Relaxed structures: Au4GeSb3

In Au4GeSb3, every Au atom was replaced by Cu or Zn. Each began in the structure of Au4GeSb3, and the atoms and the lattice relaxed within its symmetry.

Au4GeSb3 (Pm-3m), relaxed in GAM (VASP):
{"group": "Pm-3m", "cell": {"a": 5.854}, "sites": [["Au", "1a", 0, 0, 0], ["Au", "3c", 0, 0.5, 0.5], ["Ge", "1b", 0.5, 0.5, 0.5], ["Sb", "3d", 0, 0, 0.5]]}

Au4GeSb3 (Pm-3m), relaxed in HSE06 (VASP):
{"group": "Pm-3m", "cell": {"a": 5.628}, "sites": [["Au", "1a", 0, 0, 0], ["Au", "3c", 0, 0.5, 0.5], ["Ge", "1b", 0.5, 0.5, 0.5], ["Sb", "3d", 0, 0, 0.5]]}

Cu4GeSb3 (Pm-3m), unstable to distortion according to a learned potential, relaxed in GAM (VASP):
{"group": "Pm-3m", "cell": {"a": 5.453}, "sites": [["Cu", "1a", 0, 0, 0], ["Cu", "3c", 0, 0.5, 0.5], ["Ge", "1b", 0.5, 0.5, 0.5], ["Sb", "3d", 0, 0, 0.5]]}

Cu4GeSb3 (Pm-3m), unstable to distortion according to a learned potential, relaxed in r2SCAN (VASP):
{"group": "Pm-3m", "cell": {"a": 5.309}, "sites": [["Cu", "1a", 0, 0, 0], ["Cu", "3c", 0, 0.5, 0.5], ["Ge", "1b", 0.5, 0.5, 0.5], ["Sb", "3d", 0, 0, 0.5]]}

Cu4GeSb3 (Pm-3m), unstable to distortion according to a learned potential, relaxed in HSE06 (VASP):
{"group": "Pm-3m", "cell": {"a": 5.326}, "sites": [["Cu", "1a", 0, 0, 0], ["Cu", "3c", 0, 0.5, 0.5], ["Ge", "1b", 0.5, 0.5, 0.5], ["Sb", "3d", 0, 0, 0.5]]}

Zn4GeSb3 (Pm-3m), unstable to distortion according to a learned potential, relaxed in GAM (VASP):
{"group": "Pm-3m", "cell": {"a": 5.763}, "sites": [["Ge", "1b", 0.5, 0.5, 0.5], ["Sb", "3d", 0, 0, 0.5], ["Zn", "1a", 0, 0, 0], ["Zn", "3c", 0, 0.5, 0.5]]}

Zn4GeSb3 (Pm-3m), unstable to distortion according to a learned potential, relaxed in r2SCAN (VASP):
{"group": "Pm-3m", "cell": {"a": 5.541}, "sites": [["Ge", "1b", 0.5, 0.5, 0.5], ["Sb", "3d", 0, 0, 0.5], ["Zn", "1a", 0, 0, 0], ["Zn", "3c", 0, 0.5, 0.5]]}

Zn4GeSb3 (Pm-3m), unstable to distortion according to a learned potential, relaxed in HSE06 (VASP):
{"group": "Pm-3m", "cell": {"a": 5.556}, "sites": [["Ge", "1b", 0.5, 0.5, 0.5], ["Sb", "3d", 0, 0, 0.5], ["Zn", "1a", 0, 0, 0], ["Zn", "3c", 0, 0.5, 0.5]]}

Zn4GeSb3 (Pm-3m), held on the lattice of Au4GeSb3, relaxed in PBEsol (VASP):
{"group": "Pm-3m", "cell": {"a": 5.59}, "sites": [["Ge", "1b", 0.5, 0.5, 0.5], ["Sb", "3d", 0, 0, 0.5], ["Zn", "1a", 0, 0, 0], ["Zn", "3c", 0, 0.5, 0.5]]}

Zn4GeSb3 (Pm-3m), held on the lattice of Au4GeSb3, relaxed in GAM (VASP):
{"group": "Pm-3m", "cell": {"a": 5.854}, "sites": [["Ge", "1b", 0.5, 0.5, 0.5], ["Sb", "3d", 0, 0, 0.5], ["Zn", "1a", 0, 0, 0], ["Zn", "3c", 0, 0.5, 0.5]]}

Zn4GeSb3 (Pm-3m), held on the lattice of Au4GeSb3, relaxed in r2SCAN (VASP):
{"group": "Pm-3m", "cell": {"a": 5.635}, "sites": [["Ge", "1b", 0.5, 0.5, 0.5], ["Sb", "3d", 0, 0, 0.5], ["Zn", "1a", 0, 0, 0], ["Zn", "3c", 0, 0.5, 0.5]]}

Zn4GeSb3 (Pm-3m), held on the lattice of Au4GeSb3, relaxed in HSE06 (VASP):
{"group": "Pm-3m", "cell": {"a": 5.627}, "sites": [["Ge", "1b", 0.5, 0.5, 0.5], ["Sb", "3d", 0, 0, 0.5], ["Zn", "1a", 0, 0, 0], ["Zn", "3c", 0, 0.5, 0.5]]}
